Relaxed structures: YAl3

In YAl3, every Al atom was replaced by Mg or In. Each began in the structure of YAl3, and the atoms and the lattice relaxed within its symmetry.

YAl3 (P63/mmc), relaxed in rVV10 (VASP):
{"group": "P6_3/mmc", "cell": {"a": 6.301, "c": 4.583}, "sites": [["Al", "6h", 0.1463, 0.2926, 0.75], ["Y", "2c", "1/3", "2/3", 0.25]]}

YAl3 (P63/mmc), relaxed in r2SCAN+SOC (our DFT code):
{"group": "P6_3/mmc", "cell": {"a": 6.299, "c": 4.563}, "sites": [["Al", "6h", 0.145, 0.2901, 0.75], ["Y", "2c", "1/3", "2/3", 0.25]]}

YAl3 (P63/mmc), relaxed in MS0 (VASP):
{"group": "P6_3/mmc", "cell": {"a": 6.301, "c": 4.57}, "sites": [["Al", "6h", 0.1458, 0.2916, 0.75], ["Y", "2c", "1/3", "2/3", 0.25]]}

YAl3 (P63/mmc), relaxed in HSE06 (our DFT code):
{"group": "P6_3/mmc", "cell": {"a": 6.269, "c": 4.605}, "sites": [["Al", "6h", 0.1461, 0.2921, 0.75], ["Y", "2c", "1/3", "2/3", 0.25]]}

YMg3 (P63/mmc), relaxed in rVV10 (VASP):
{"group": "P6_3/mmc", "cell": {"a": 6.663, "c": 5.148}, "sites": [["Mg", "6h", 0.1624, 0.3249, 0.75], ["Y", "2c", "1/3", "2/3", 0.25]]}

YMg3 (P63/mmc), relaxed in MS0 (VASP):
{"group": "P6_3/mmc", "cell": {"a": 6.71, "c": 5.156}, "sites": [["Mg", "6h", 0.1617, 0.3233, 0.75], ["Y", "2c", "1/3", "2/3", 0.25]]}

YIn3 (P63/mmc), relaxed in r2SCAN (our DFT code):
{"group": "P6_3/mmc", "cell": {"a": 6.685, "c": 5.108}, "sites": [["In", "6h", 0.1599, 0.3198, 0.75], ["Y", "2c", "1/3", "2/3", 0.25]]}

YIn3 (P63/mmc), relaxed in PBEsol (our DFT code):
{"group": "P6_3/mmc", "cell": {"a": 6.59, "c": 5.088}, "sites": [["In", "6h", 0.1612, 0.3224, 0.75], ["Y", "2c", "1/3", "2/3", 0.25]]}

YIn3 (P63/mmc), relaxed in rVV10 (VASP):
{"group": "P6_3/mmc", "cell": {"a": 6.736, "c": 5.237}, "sites": [["In", "6h", 0.1627, 0.3255, 0.75], ["Y", "2c", "1/3", "2/3", 0.25]]}

YIn3 (P63/mmc), relaxed in r2SCAN+SOC (our DFT code):
{"group": "P6_3/mmc", "cell": {"a": 6.68, "c": 5.106}, "sites": [["In", "6h", 0.1598, 0.3197, 0.75], ["Y", "2c", "1/3", "2/3", 0.25]]}

YIn3 (P63/mmc), relaxed in MS0 (VASP):
{"group": "P6_3/mmc", "cell": {"a": 6.671, "c": 5.062}, "sites": [["In", "6h", 0.1593, 0.3185, 0.75], ["Y", "2c", "1/3", "2/3", 0.25]]}

YIn3 (P63/mmc), relaxed in HSE06 (our DFT code):
{"group": "P6_3/mmc", "cell": {"a": 6.697, "c": 5.108}, "sites": [["In", "6h", 0.1588, 0.3176, 0.75], ["Y", "2c", "1/3", "2/3", 0.25]]}

YMg3 (P63/mmc), held on the lattice of YAl3, relaxed in r2SCAN (our DFT code):
{"group": "P6_3/mmc", "cell": {"a": 6.3, "c": 4.562}, "sites": [["Mg", "6h", 0.1598, 0.3196, 0.75], ["Y", "2c", "1/3", "2/3", 0.25]]}

YMg3 (P63/mmc), held on the lattice of YAl3, relaxed in PBEsol (our DFT code):
{"group": "P6_3/mmc", "cell": {"a": 6.231, "c": 4.564}, "sites": [["Mg", "6h", 0.1613, 0.3226, 0.75], ["Y", "2c", "1/3", "2/3", 0.25]]}

YMg3 (P63/mmc), held on the lattice of YAl3, relaxed in rVV10 (VASP):
{"group": "P6_3/mmc", "cell": {"a": 6.301, "c": 4.584}, "sites": [["Mg", "6h", 0.1601, 0.3203, 0.75], ["Y", "2c", "1/3", "2/3", 0.25]]}

YMg3 (P63/mmc), held on the lattice of YAl3, relaxed in r2SCAN+SOC (our DFT code):
{"group": "P6_3/mmc", "cell": {"a": 6.299, "c": 4.563}, "sites": [["Mg", "6h", 0.1598, 0.3196, 0.75], ["Y", "2c", "1/3", "2/3", 0.25]]}

YMg3 (P63/mmc), held on the lattice of YAl3, relaxed in MS0 (VASP):
{"group": "P6_3/mmc", "cell": {"a": 6.301, "c": 4.571}, "sites": [["Mg", "6h", 0.16, 0.3201, 0.75], ["Y", "2c", "1/3", "2/3", 0.25]]}

YMg3 (P63/mmc), held on the lattice of YAl3, relaxed in HSE06 (our DFT code):
{"group": "P6_3/mmc", "cell": {"a": 6.268, "c": 4.605}, "sites": [["Mg", "6h", 0.1604, 0.3209, 0.75], ["Y", "2c", "1/3", "2/3", 0.25]]}
